Relaxed structures: Hf2TaS4Se2

The amount of Te in Hf2TaS4Se2 was varied, by putting it in place of one S atom (site 1 of 2) in cells of 36 and 9 atoms. In each cell the atoms and the lattice relaxed.

Hf2TaS4Se2 (P-3m1), relaxed in r2SCAN+D3(BJ) (our DFT code):
{"group": "P-3m1", "cell": {"a": 3.581, "c": 18.014}, "sites": [["Hf", "2c", 0, 0, 0.1638], ["S", "2d", "1/3", "2/3", 0.245], ["S", "2d", "1/3", "2/3", 0.917], ["Se", "2d", "1/3", "2/3", 0.5883], ["Ta", "1b", 0, 0, 0.5]]}

Hf2TaS4Se2 (P-3m1), relaxed in rVV10 (our DFT code):
{"group": "P-3m1", "cell": {"a": 3.623, "c": 17.994}, "sites": [["Hf", "2c", 0, 0, 0.1633], ["S", "2d", "1/3", "2/3", 0.2458], ["S", "2d", "1/3", "2/3", 0.9185], ["Se", "2d", "1/3", "2/3", 0.5903], ["Ta", "1b", 0, 0, 0.5]]}

Hf2TaS4Se2 (P-3m1), relaxed in LDA (Quantum ESPRESSO):
{"group": "P-3m1", "cell": {"a": 3.504, "c": 17.355}, "sites": [["Hf", "2c", 0, 0, 0.1639], ["S", "2d", "1/3", "2/3", 0.2492], ["S", "2d", "1/3", "2/3", 0.9206], ["Se", "2d", "1/3", "2/3", 0.5926], ["Ta", "1b", 0, 0, 0.5]]}

Hf2TaS4Se2 (P-3m1), relaxed in HSE06+D3(BJ) (our DFT code):
{"group": "P-3m1", "cell": {"a": 3.534, "c": 17.378}, "sites": [["Hf", "2c", 0, 0, 0.1644], ["S", "2d", "1/3", "2/3", 0.2495], ["S", "2d", "1/3", "2/3", 0.9201], ["Se", "2d", "1/3", "2/3", 0.592], ["Ta", "1b", 0, 0, 0.5]]}

Te substituting for S (site 1 of 2) in Hf2TaS4Se2 (P-3m1), 6.25% Te, relaxed in r2SCAN+D3(BJ) (our DFT code):
{"group": "P3m1", "cell": {"a": 7.187, "c": 18.296}, "sites": [["Hf", "1c", "2/3", "1/3", 0.1693], ["Hf", "1c", "2/3", "1/3", 0.8301], ["Hf", "3d", 0.1668, 0.3336, 0.8312], ["Hf", "3d", 0.169, 0.3381, 0.1716], ["S", "1a", 0, 0, 0.7518], ["S", "1b", "1/3", "2/3", 0.2514], ["S", "1b", "1/3", "2/3", 0.9111], ["S", "3d", 0.001, 0.5005, 0.7512], ["S", "3d", 0.3319, 0.166, 0.2494], ["S", "3d", 0.3349, 0.1674, 0.9101], ["S", "3d", 0.5002, 0.0003, 0.0912], ["Se", "1a", 0, 0, 0.4138], ["Se", "1b", "1/3", "2/3", 0.587], ["Se", "3d", 0.3333, 0.1666, 0.5871], ["Se", "3d", 0.5001, 0.0001, 0.4138], ["Ta", "1c", "2/3", "1/3", 0.5005], ["Ta", "3d", 0.1666, 0.3332, 0.5004], ["Te", "1a", 0, 0, 0.0665]]}

Te substituting for S (site 1 of 2) in Hf2TaS4Se2 (P-3m1), 6.25% Te, relaxed in rVV10 (our DFT code):
{"group": "P3m1", "cell": {"a": 7.27, "c": 18.275}, "sites": [["Hf", "1c", "2/3", "1/3", 0.1681], ["Hf", "1c", "2/3", "1/3", 0.8306], ["Hf", "3d", 0.1669, 0.3337, 0.8317], ["Hf", "3d", 0.169, 0.338, 0.1714], ["S", "1a", 0, 0, 0.7511], ["S", "1b", "1/3", "2/3", 0.2523], ["S", "1b", "1/3", "2/3", 0.9127], ["S", "3d", 0, 0.5, 0.0896], ["S", "3d", 0.001, 0.5005, 0.7504], ["S", "3d", 0.3324, 0.1662, 0.2501], ["S", "3d", 0.335, 0.1675, 0.9116], ["Se", "1a", 0, 0, 0.4118], ["Se", "1b", "1/3", "2/3", 0.5891], ["Se", "3d", 0.3333, 0.1666, 0.5892], ["Se", "3d", 0.5001, 0.0002, 0.4119], ["Ta", "1c", "2/3", "1/3", 0.5006], ["Ta", "3d", 0.1666, 0.3332, 0.5005], ["Te", "1a", 0, 0, 0.0646]]}

Te substituting for S (site 1 of 2) in Hf2TaS4Se2 (P-3m1), 6.25% Te, relaxed in HSE06+D3(BJ) (our DFT code):
{"group": "P3m1", "cell": {"a": 7.088, "c": 17.606}, "sites": [["Hf", "1c", "2/3", "1/3", 0.1681], ["Hf", "1c", "2/3", "1/3", 0.8301], ["Hf", "3d", 0.1669, 0.3338, 0.8317], ["Hf", "3d", 0.169, 0.3379, 0.1715], ["S", "1a", 0, 0, 0.7483], ["S", "1b", "1/3", "2/3", 0.2554], ["S", "1b", "1/3", "2/3", 0.9157], ["S", "3d", 0.0007, 0.5003, 0.0866], ["S", "3d", 0.0014, 0.5007, 0.7475], ["S", "3d", 0.3334, 0.1667, 0.2531], ["S", "3d", 0.3355, 0.1678, 0.9143], ["Se", "1a", 0, 0, 0.4098], ["Se", "1b", "1/3", "2/3", 0.5909], ["Se", "3d", 0.3332, 0.1666, 0.5911], ["Se", "3d", 0.5002, 0.0003, 0.4099], ["Ta", "1c", "2/3", "1/3", 0.5005], ["Ta", "3d", 0.1666, 0.3332, 0.5004], ["Te", "1a", 0, 0, 0.0631]]}

Te substituting for S (site 1 of 2) in Hf2TaS4Se2 (P-3m1), 25% Te, relaxed in r2SCAN+D3(BJ) (our DFT code):
9
Lattice="3.6248 0 0 -1.8124 3.1392 0 0 0 18.5657" pbc="T T T"
Te 1.812 1.046 1.428
Hf 0 0 3.378
S 0 2.093 4.752
Se 1.812 1.046 7.75
Ta 0 0 9.323
Se 0 2.093 10.893
S 1.812 1.046 13.899
Hf 0 0 15.339
S 0 2.093 16.784

Te substituting for S (site 1 of 2) in Hf2TaS4Se2 (P-3m1), 25% Te, relaxed in rVV10 (our DFT code):
9
Lattice="3.6626 0 0 -1.8313 3.1719 0 0 0 18.5889" pbc="T T T"
Te 1.831 1.057 1.388
Hf 0 0 3.387
S 0 2.115 4.781
Se 1.831 1.057 7.731
Ta 0 0 9.341
Se 0 2.115 10.947
S 1.831 1.057 13.895
Hf 0 0 15.356
S 0 2.115 16.823

Te substituting for S (site 1 of 2) in Hf2TaS4Se2 (P-3m1), 25% Te, relaxed in LDA (Quantum ESPRESSO):
9
Lattice="3.5367 0 0 -1.7683 3.0628 0 0 0 17.9427" pbc="T T T"
Te 1.768 1.021 1.285
Hf 0 0 3.261
S 0 2.042 4.66
Se 1.768 1.021 7.427
Ta 0 0 9.021
Se 0 2.042 10.61
S 1.768 1.021 13.363
Hf 0 0 14.825
S 0 2.042 16.29

Te substituting for S (site 1 of 2) in Hf2TaS4Se2 (P-3m1), 25% Te, relaxed in HSE06+D3(BJ) (our DFT code):
9
Lattice="3.5626 0 0 -1.7813 3.0853 0 0 0 17.8821" pbc="T T T"
Te 1.781 1.028 1.286
Hf 0 0 3.248
S 0 2.057 4.652
Se 1.781 1.028 7.391
Ta 0 0 8.978
Se 0 2.057 10.564
S 1.781 1.028 13.321
Hf 0 0 14.781
S 0 2.057 16.248
